Relaxed structures: VTaNbC3

One point defect at a time was put into VTaNbC3: V vacancy; V-on-Nb antisite; C interstitial. The perfect cell has 24 atoms. Its lattice was held, and the atoms relaxed.

VTaNbC3 (P3m1), relaxed in LDA (VASP):
{"group": "P3m1", "cell": {"a": 3.071, "c": 7.438}, "sites": [["C", "1a", 0, 0, 0.4985], ["C", "1b", "1/3", "2/3", 0.1533], ["C", "1c", "2/3", "1/3", 0.8486], ["Nb", "1b", "1/3", "2/3", 0.6764], ["Ta", "1c", "2/3", "1/3", 0.3242], ["V", "1a", 0, 0, 0.9989]]}

A neutral V vacancy in VTaNbC3 (P3m1), 24-atom cell, relaxed in LDA (VASP):
{"group": "P3m1", "cell": {"a": 6.142, "c": 7.438}, "sites": [["C", "1a", 0, 0, 0.5013], ["C", "1b", "1/3", "2/3", 0.1504], ["C", "1c", "2/3", "1/3", 0.847], ["C", "3d", 0.1705, 0.3411, 0.8437], ["C", "3d", 0.3407, 0.1704, 0.1538], ["C", "3d", 0.5003, 0.0005, 0.5013], ["Nb", "1c", "2/3", "1/3", 0.3368], ["Nb", "3d", 0.1641, 0.3283, 0.3149], ["Ta", "1b", "1/3", "2/3", 0.6636], ["Ta", "3d", 0.3283, 0.1641, 0.6849], ["V", "3d", 0.501, 0.002, 0.0014]]}

A neutral V-on-Nb antisite in VTaNbC3 (P3m1), 24-atom cell, relaxed in LDA (VASP):
{"group": "P3m1", "cell": {"a": 6.142, "c": 7.438}, "sites": [["C", "1a", 0, 0, 0.8429], ["C", "1b", "1/3", "2/3", 0.5012], ["C", "1c", "2/3", "1/3", 0.149], ["C", "3d", 0.0009, 0.5004, 0.8474], ["C", "3d", 0.1623, 0.3247, 0.1575], ["C", "3d", 0.3296, 0.1648, 0.4972], ["Nb", "3d", 0.0014, 0.5007, 0.3221], ["Ta", "1c", "2/3", "1/3", 0.6796], ["Ta", "3d", 0.1653, 0.3307, 0.6726], ["V", "1a", 0, 0, 0.3265], ["V", "1b", "1/3", "2/3", 0.995], ["V", "3d", 0.3134, 0.1567, 0.005]]}

A neutral C interstitial in VTaNbC3 (P3m1), 24-atom cell, relaxed in LDA (VASP):
{"group": "P3m1", "cell": {"a": 6.142, "c": 7.438}, "sites": [["C", "1a", 0, 0, 0.1241], ["C", "1a", 0, 0, 0.4769], ["C", "1b", "1/3", "2/3", 0.8325], ["C", "1c", "2/3", "1/3", 0.4924], ["C", "3d", 0.0065, 0.5032, 0.1487], ["C", "3d", 0.1453, 0.2906, 0.5047], ["C", "3d", 0.3519, 0.176, 0.8519], ["Nb", "1b", "1/3", "2/3", 0.3289], ["Nb", "3d", 0.3434, 0.1717, 0.3017], ["Ta", "1a", 0, 0, 0.7476], ["Ta", "3d", 0.0009, 0.5004, 0.6654], ["V", "1c", "2/3", "1/3", 0.9832], ["V", "3d", 0.1832, 0.3664, 0.0032]]}
